Relaxed structures: In3Ga2As2Sb3

In In3Ga2As2Sb3, one As atom in 8 (next to 4 In) was replaced by N, Ge or Te. All runs used one cell of 40 atoms, in which the atoms and the lattice relaxed.

In3Ga2As2Sb3 (R3m), relaxed in HSE06 (our DFT code):
{"group": "R3m", "cell": {"a": 4.389, "c": 53.719}, "sites": [["As", "3a", 0, 0, 0.448], ["As", "3a", 0, 0, 0.6507], ["Ga", "3a", 0, 0, 0.1993], ["Ga", "3a", 0, 0, 0.4021], ["In", "3a", 0, 0, 0.6015], ["In", "3a", 0, 0, 0.7973], ["In", "3a", 0, 0, 0.9999], ["Sb", "3a", 0, 0, 0.0527], ["Sb", "3a", 0, 0, 0.2485], ["Sb", "3a", 0, 0, 0.85]]}

In3Ga2As2Sb3 (R3m), relaxed in PBE0-1/3+SOC (our DFT code):
{"group": "R3m", "cell": {"a": 4.365, "c": 53.533}, "sites": [["As", "3a", 0, 0, 0.3492], ["As", "3a", 0, 0, 0.552], ["Ga", "3a", 0, 0, 0.5979], ["Ga", "3a", 0, 0, 0.8007], ["In", "3a", 0, 0, 0], ["In", "3a", 0, 0, 0.2028], ["In", "3a", 0, 0, 0.3983], ["Sb", "3a", 0, 0, 0.1501], ["Sb", "3a", 0, 0, 0.7515], ["Sb", "3a", 0, 0, 0.9473]]}

In3Ga2As2Sb3 (R3m), relaxed in LDA (CP2K):
{"group": "R3m", "cell": {"a": 4.341, "c": 53.145}, "sites": [["As", "3a", 0, 0, 0.349], ["As", "3a", 0, 0, 0.5521], ["Ga", "3a", 0, 0, 0.598], ["Ga", "3a", 0, 0, 0.8009], ["In", "3a", 0, 0, 0.2029], ["In", "3a", 0, 0, 0.3981], ["In", "3a", 0, 0, 0.9999], ["Sb", "3a", 0, 0, 0.1502], ["Sb", "3a", 0, 0, 0.7517], ["Sb", "3a", 0, 0, 0.9472]]}

N substituting for As (next to 4 In) in In3Ga2As2Sb3 (R3m), 1 in 8, relaxed in r2SCAN (our DFT code):
{"group": "R3m", "cell": {"a": 8.702, "c": 53.308}, "sites": [["As", "3a", 0, 0, 0.4448], ["As", "9b", 0.0018, 0.5009, 0.448], ["As", "9b", 0.1687, 0.3375, 0.9847], ["Ga", "3a", 0, 0, 0.1988], ["Ga", "3a", 0, 0, 0.398], ["Ga", "9b", 0.0055, 0.5028, 0.2005], ["Ga", "9b", 0.1667, 0.3335, 0.7354], ["In", "3a", 0, 0, 0.6099], ["In", "3a", 0, 0, 0.7985], ["In", "3a", 0, 0, 0.9987], ["In", "9b", 0.0017, 0.5009, 0.6024], ["In", "9b", 0.1685, 0.337, 0.1297], ["In", "9b", 0.1878, 0.3756, 0.331], ["N", "3a", 0, 0, 0.6512], ["Sb", "3a", 0, 0, 0.0523], ["Sb", "3a", 0, 0, 0.2481], ["Sb", "3a", 0, 0, 0.8522], ["Sb", "9b", 0.0119, 0.506, 0.2502], ["Sb", "9b", 0.1675, 0.335, 0.1829], ["Sb", "9b", 0.1706, 0.3412, 0.3843]]}

N substituting for As (next to 4 In) in In3Ga2As2Sb3 (R3m), 1 in 8, relaxed in PBEsol (our DFT code):
{"group": "R3m", "cell": {"a": 8.668, "c": 53.048}, "sites": [["As", "3a", 0, 0, 0.5554], ["As", "9b", 0.005, 0.5025, 0.3485], ["As", "9b", 0.1676, 0.3353, 0.8852], ["Ga", "3a", 0, 0, 0.6023], ["Ga", "3a", 0, 0, 0.8013], ["Ga", "9b", 0.0005, 0.5002, 0.598], ["Ga", "9b", 0.1695, 0.3391, 0.1329], ["In", "3a", 0, 0, 0.0015], ["In", "3a", 0, 0, 0.2013], ["In", "3a", 0, 0, 0.39], ["In", "9b", 0.004, 0.502, 0.2037], ["In", "9b", 0.043, 0.5215, 0.0024], ["In", "9b", 0.1676, 0.3352, 0.7309], ["N", "3a", 0, 0, 0.3487], ["Sb", "3a", 0, 0, 0.1477], ["Sb", "3a", 0, 0, 0.7519], ["Sb", "3a", 0, 0, 0.9478], ["Sb", "9b", 0.0017, 0.5009, 0.1505], ["Sb", "9b", 0.0082, 0.5041, 0.949], ["Sb", "9b", 0.1729, 0.3459, 0.0831]]}

N substituting for As (next to 4 In) in In3Ga2As2Sb3 (R3m), 1 in 8, relaxed in HSE06 (our DFT code):
{"group": "R3m", "cell": {"a": 8.701, "c": 53.312}, "sites": [["As", "3a", 0, 0, 0.555], ["As", "9b", 0.0038, 0.5019, 0.3488], ["As", "9b", 0.1676, 0.3351, 0.8852], ["Ga", "3a", 0, 0, 0.602], ["Ga", "3a", 0, 0, 0.8011], ["Ga", "9b", 0.0004, 0.5002, 0.5979], ["Ga", "9b", 0.1694, 0.3389, 0.1328], ["In", "3a", 0, 0, 0.0014], ["In", "3a", 0, 0, 0.2014], ["In", "3a", 0, 0, 0.3901], ["In", "9b", 0.0036, 0.5018, 0.2036], ["In", "9b", 0.0424, 0.5212, 0.0023], ["In", "9b", 0.1675, 0.3351, 0.7311], ["N", "3a", 0, 0, 0.3488], ["Sb", "3a", 0, 0, 0.1478], ["Sb", "3a", 0, 0, 0.7518], ["Sb", "3a", 0, 0, 0.9479], ["Sb", "9b", 0.0016, 0.5008, 0.1504], ["Sb", "9b", 0.0081, 0.5041, 0.9491], ["Sb", "9b", 0.1727, 0.3455, 0.083]]}

N substituting for As (next to 4 In) in In3Ga2As2Sb3 (R3m), 1 in 8, relaxed in PBE0-1/3+SOC (our DFT code):
{"group": "R3m", "cell": {"a": 8.65, "c": 53.107}, "sites": [["As", "3a", 0, 0, 0.445], ["As", "9b", 0.0019, 0.5009, 0.4482], ["As", "9b", 0.1686, 0.3372, 0.9846], ["Ga", "3a", 0, 0, 0.1988], ["Ga", "3a", 0, 0, 0.398], ["Ga", "9b", 0.0056, 0.5028, 0.2005], ["Ga", "9b", 0.1668, 0.3335, 0.7354], ["In", "3a", 0, 0, 0.61], ["In", "3a", 0, 0, 0.7986], ["In", "3a", 0, 0, 0.9987], ["In", "9b", 0.0017, 0.5009, 0.6024], ["In", "9b", 0.1685, 0.3369, 0.1298], ["In", "9b", 0.1878, 0.3757, 0.331], ["N", "3a", 0, 0, 0.6512], ["Sb", "3a", 0, 0, 0.0522], ["Sb", "3a", 0, 0, 0.2481], ["Sb", "3a", 0, 0, 0.8522], ["Sb", "9b", 0.0122, 0.5061, 0.2502], ["Sb", "9b", 0.1675, 0.335, 0.1829], ["Sb", "9b", 0.1707, 0.3413, 0.3842]]}

N substituting for As (next to 4 In) in In3Ga2As2Sb3 (R3m), 1 in 8, relaxed in LDA (CP2K):
{"group": "R3m", "cell": {"a": 8.601, "c": 52.625}, "sites": [["As", "3a", 0, 0, 0.4446], ["As", "9b", 0.0019, 0.5009, 0.4481], ["As", "9b", 0.1692, 0.3384, 0.9849], ["Ga", "3a", 0, 0, 0.1987], ["Ga", "3a", 0, 0, 0.3976], ["Ga", "9b", 0.0056, 0.5028, 0.2005], ["Ga", "9b", 0.1669, 0.3337, 0.7353], ["In", "3a", 0, 0, 0.6097], ["In", "3a", 0, 0, 0.7988], ["In", "3a", 0, 0, 0.9986], ["In", "9b", 0.0016, 0.5008, 0.6023], ["In", "9b", 0.1687, 0.3374, 0.1297], ["In", "9b", 0.1878, 0.3757, 0.331], ["N", "3a", 0, 0, 0.6513], ["Sb", "3a", 0, 0, 0.0522], ["Sb", "3a", 0, 0, 0.2481], ["Sb", "3a", 0, 0, 0.8523], ["Sb", "9b", 0.0121, 0.506, 0.2502], ["Sb", "9b", 0.1676, 0.3351, 0.1829], ["Sb", "9b", 0.1707, 0.3415, 0.3843]]}

Ge substituting for As (next to 4 In) in In3Ga2As2Sb3 (R3m), 1 in 8, relaxed in r2SCAN (our DFT code):
{"group": "R3m", "cell": {"a": 8.759, "c": 54.032}, "sites": [["As", "3a", 0, 0, 0.4483], ["As", "9b", 0.1669, 0.3338, 0.7809], ["As", "9b", 0.1676, 0.3353, 0.9846], ["Ga", "3a", 0, 0, 0.1995], ["Ga", "3a", 0, 0, 0.4027], ["Ga", "9b", 0.0008, 0.5004, 0.4019], ["Ga", "9b", 0.1673, 0.3345, 0.5323], ["Ge", "3a", 0, 0, 0.6511], ["In", "3a", 0, 0, 0.6035], ["In", "3a", 0, 0, 0.7964], ["In", "3a", 0, 0, 0.9998], ["In", "9b", 0.0009, 0.5005, 0.7969], ["In", "9b", 0.0018, 0.5009, 0.6028], ["In", "9b", 0.1701, 0.3402, 0.3332], ["Sb", "3a", 0, 0, 0.0526], ["Sb", "3a", 0, 0, 0.2485], ["Sb", "3a", 0, 0, 0.8491], ["Sb", "9b", 0.0006, 0.5003, 0.8497], ["Sb", "9b", 0.0014, 0.5007, 0.2478], ["Sb", "9b", 0.0023, 0.5012, 0.0527]]}

Ge substituting for As (next to 4 In) in In3Ga2As2Sb3 (R3m), 1 in 8, relaxed in PBEsol (our DFT code):
{"group": "R3m", "cell": {"a": 8.726, "c": 53.807}, "sites": [["As", "3a", 0, 0, 0.9484], ["As", "9b", 0.1669, 0.3338, 0.2809], ["As", "9b", 0.1677, 0.3354, 0.4847], ["Ga", "3a", 0, 0, 0.6995], ["Ga", "3a", 0, 0, 0.9028], ["Ga", "9b", 0.0008, 0.5004, 0.9018], ["Ga", "9b", 0.1673, 0.3346, 0.0322], ["Ge", "3a", 0, 0, 0.1513], ["In", "3a", 0, 0, 0.1035], ["In", "3a", 0, 0, 0.2964], ["In", "3a", 0, 0, 0.4998], ["In", "9b", 0.0011, 0.5005, 0.2969], ["In", "9b", 0.002, 0.501, 0.1029], ["In", "9b", 0.1699, 0.3397, 0.8333], ["Sb", "3a", 0, 0, 0.349], ["Sb", "3a", 0, 0, 0.5525], ["Sb", "3a", 0, 0, 0.7486], ["Sb", "9b", 0.0007, 0.5004, 0.3497], ["Sb", "9b", 0.0015, 0.5007, 0.7478], ["Sb", "9b", 0.0025, 0.5012, 0.5527]]}

Ge substituting for As (next to 4 In) in In3Ga2As2Sb3 (R3m), 1 in 8, relaxed in HSE06 (our DFT code):
{"group": "R3m", "cell": {"a": 8.751, "c": 54.156}, "sites": [["As", "3a", 0, 0, 0.0517], ["As", "9b", 0.0005, 0.5002, 0.0524], ["As", "9b", 0.0019, 0.501, 0.8487], ["Ga", "3a", 0, 0, 0.0972], ["Ga", "3a", 0, 0, 0.3006], ["Ga", "9b", 0.0012, 0.5006, 0.3011], ["Ga", "9b", 0.1671, 0.3341, 0.4315], ["Ge", "3a", 0, 0, 0.8489], ["In", "3a", 0, 0, 0.5001], ["In", "3a", 0, 0, 0.7035], ["In", "3a", 0, 0, 0.8965], ["In", "9b", 0.0066, 0.5033, 0.5], ["In", "9b", 0.1671, 0.3342, 0.0364], ["In", "9b", 0.1675, 0.335, 0.2304], ["Sb", "3a", 0, 0, 0.2516], ["Sb", "3a", 0, 0, 0.4475], ["Sb", "3a", 0, 0, 0.651], ["Sb", "9b", 0.167, 0.334, 0.9838], ["Sb", "9b", 0.1672, 0.3345, 0.5856], ["Sb", "9b", 0.1678, 0.3357, 0.7807]]}

Ge substituting for As (next to 4 In) in In3Ga2As2Sb3 (R3m), 1 in 8, relaxed in LDA (CP2K):
{"group": "R3m", "cell": {"a": 8.656, "c": 53.363}, "sites": [["As", "3a", 0, 0, 0.0517], ["As", "9b", 0.0005, 0.5002, 0.0524], ["As", "9b", 0.0022, 0.5011, 0.8486], ["Ga", "3a", 0, 0, 0.0974], ["Ga", "3a", 0, 0, 0.3005], ["Ga", "9b", 0.0011, 0.5006, 0.3012], ["Ga", "9b", 0.167, 0.334, 0.4316], ["Ge", "3a", 0, 0, 0.8488], ["In", "3a", 0, 0, 0.5001], ["In", "3a", 0, 0, 0.7035], ["In", "3a", 0, 0, 0.8965], ["In", "9b", 0.0071, 0.5035, 0.5], ["In", "9b", 0.1671, 0.3343, 0.0363], ["In", "9b", 0.1677, 0.3354, 0.2306], ["Sb", "3a", 0, 0, 0.2514], ["Sb", "3a", 0, 0, 0.4475], ["Sb", "3a", 0, 0, 0.6509], ["Sb", "9b", 0.167, 0.3341, 0.9836], ["Sb", "9b", 0.1675, 0.335, 0.5855], ["Sb", "9b", 0.1678, 0.3355, 0.7807]]}

Te substituting for As (next to 4 In) in In3Ga2As2Sb3 (R3m), 1 in 8, relaxed in r2SCAN (our DFT code) (doubtful: two programs disagree under PBEsol):
{"group": "R3m", "cell": {"a": 8.866, "c": 53.931}, "sites": [["As", "3a", 0, 0, 0.0512], ["As", "9b", 0.0004, 0.5002, 0.0517], ["As", "9b", 0.1682, 0.3365, 0.1826], ["Ga", "3a", 0, 0, 0.0968], ["Ga", "3a", 0, 0, 0.3018], ["Ga", "9b", 0.0017, 0.5009, 0.0974], ["Ga", "9b", 0.0018, 0.5009, 0.3019], ["In", "3a", 0, 0, 0.499], ["In", "3a", 0, 0, 0.7035], ["In", "3a", 0, 0, 0.9037], ["In", "9b", 0.0036, 0.5018, 0.8984], ["In", "9b", 0.1669, 0.3338, 0.0363], ["In", "9b", 0.1789, 0.3578, 0.8315], ["Sb", "3a", 0, 0, 0.2523], ["Sb", "3a", 0, 0, 0.4466], ["Sb", "3a", 0, 0, 0.6508], ["Sb", "9b", 0.0079, 0.504, 0.2524], ["Sb", "9b", 0.1667, 0.3334, 0.9834], ["Sb", "9b", 0.1669, 0.3339, 0.7793], ["Te", "3a", 0, 0, 0.8497]]}

Te substituting for As (next to 4 In) in In3Ga2As2Sb3 (R3m), 1 in 8, relaxed in PBEsol (our DFT code) (doubtful: two programs disagree under PBEsol):
{"group": "R3m", "cell": {"a": 8.823, "c": 53.72}, "sites": [["As", "3a", 0, 0, 0.0512], ["As", "9b", 0.0004, 0.5002, 0.0517], ["As", "9b", 0.1684, 0.3367, 0.1826], ["Ga", "3a", 0, 0, 0.0969], ["Ga", "3a", 0, 0, 0.3019], ["Ga", "9b", 0.0016, 0.5008, 0.0974], ["Ga", "9b", 0.0018, 0.5009, 0.3019], ["In", "3a", 0, 0, 0.499], ["In", "3a", 0, 0, 0.7035], ["In", "3a", 0, 0, 0.9035], ["In", "9b", 0.0039, 0.502, 0.8983], ["In", "9b", 0.1668, 0.3337, 0.0363], ["In", "9b", 0.1787, 0.3573, 0.8315], ["Sb", "3a", 0, 0, 0.2524], ["Sb", "3a", 0, 0, 0.4466], ["Sb", "3a", 0, 0, 0.6509], ["Sb", "9b", 0.0002, 0.5001, 0.6502], ["Sb", "9b", 0.0084, 0.5042, 0.2524], ["Sb", "9b", 0.1668, 0.3337, 0.7793], ["Te", "3a", 0, 0, 0.8497]]}

Te substituting for As (next to 4 In) in In3Ga2As2Sb3 (R3m), 1 in 8, relaxed in HSE06 (our DFT code):
{"group": "R3m", "cell": {"a": 8.851, "c": 54.123}, "sites": [["As", "3a", 0, 0, 0.0513], ["As", "9b", 0.0003, 0.5002, 0.0517], ["As", "9b", 0.1682, 0.3365, 0.1827], ["Ga", "3a", 0, 0, 0.0968], ["Ga", "3a", 0, 0, 0.3016], ["Ga", "9b", 0.0016, 0.5008, 0.3017], ["Ga", "9b", 0.0017, 0.5008, 0.0973], ["In", "3a", 0, 0, 0.4991], ["In", "3a", 0, 0, 0.7034], ["In", "3a", 0, 0, 0.9034], ["In", "9b", 0.0036, 0.5018, 0.8984], ["In", "9b", 0.1668, 0.3336, 0.0363], ["In", "9b", 0.179, 0.358, 0.8316], ["Sb", "3a", 0, 0, 0.2522], ["Sb", "3a", 0, 0, 0.4468], ["Sb", "3a", 0, 0, 0.6509], ["Sb", "9b", 0.0001, 0.5, 0.6502], ["Sb", "9b", 0.0078, 0.5039, 0.2523], ["Sb", "9b", 0.1668, 0.3337, 0.7796], ["Te", "3a", 0, 0, 0.8498]]}

Te substituting for As (next to 4 In) in In3Ga2As2Sb3 (R3m), 1 in 8, relaxed in LDA (CP2K):
{"group": "R3m", "cell": {"a": 8.752, "c": 53.29}, "sites": [["As", "3a", 0, 0, 0.4489], ["As", "9b", 0.0035, 0.5018, 0.6507], ["As", "9b", 0.1669, 0.3337, 0.7817], ["Ga", "3a", 0, 0, 0.1982], ["Ga", "3a", 0, 0, 0.4031], ["Ga", "9b", 0.1674, 0.3349, 0.7358], ["Ga", "9b", 0.1675, 0.335, 0.5315], ["In", "3a", 0, 0, 0.0011], ["In", "3a", 0, 0, 0.5966], ["In", "3a", 0, 0, 0.7966], ["In", "9b", 0.0005, 0.5003, 0.7971], ["In", "9b", 0.024, 0.512, 0.0018], ["In", "9b", 0.1685, 0.337, 0.9349], ["Sb", "3a", 0, 0, 0.0534], ["Sb", "3a", 0, 0, 0.2477], ["Sb", "3a", 0, 0, 0.8492], ["Sb", "9b", 0.0006, 0.5003, 0.054], ["Sb", "9b", 0.1667, 0.3334, 0.1832], ["Sb", "9b", 0.1706, 0.3413, 0.581], ["Te", "3a", 0, 0, 0.6503]]}
